Sc2YAl3O9 (Cmmm)

This crystal was derived from La2YAl3O9 (Cmmm; itself made from LaAlO3 by substitution) by replacing La by Sc.

Structure relaxed by PBE in the program VASP. Relaxed separately: the machine-learned potential SevenNet-l3i5.

Computing times, on virtual CPUs of a shared server
Method | k-points | One run
PBE (VASP) | 6×6×8 | 2.9 min on 6 CPUs
SevenNet-l3i5 | n/a | 1.7 s on 1 CPU
One run is the wall time to compute the 15-atom cell from scratch, at fixed geometry with those k-points, plus any analysis of its bands, orbitals and charges, which differs between methods.

A machine-learned potential finds that this structure, once disturbed, distorts and gains at least 193 meV per atom.

The crystal is orthorhombic (Cmmm). Its primitive cell in POSCAR format:
Sc2YAl3O9
1.0
-6.5983 -4.9388 0
8.2419 0.013 0
0 0 3.6715
O Al Y Sc
9 3 1 2
Direct
0.5 0 0
0 0.5 0
0.8212 0.1788 0.5
0.8375 0.669 0
0.331 0.1625 0
0.1788 0.8212 0.5
0.1625 0.331 0
0.669 0.8375 0
0.5 0.5 0.5
0.8337 0.1663 0
0.1663 0.8337 0
0.5 0.5 0
0 0 0.5
0.6791 0.3209 0.5
0.3209 0.6791 0.5

At 0 K, SevenNet-l3i5 finds it unstable, with imaginary vibration at the zone centre (down to 286i cm⁻¹).

Property | PBE | SevenNet-l3i5
Band gap (eV) | 1.61 | n/a
Formation energy (eV/atom) | −2.979 | −2.963
Volume per atom (Å³) | 9.94 | 9.99
Harmonic-mean electron mass (m_e) | 0.742 | n/a
Harmonic-mean hole mass (m_e) | 0.73 | n/a

In PBE the gap is indirect; the valence edge is mainly O p; the conduction edge is mainly Sc d.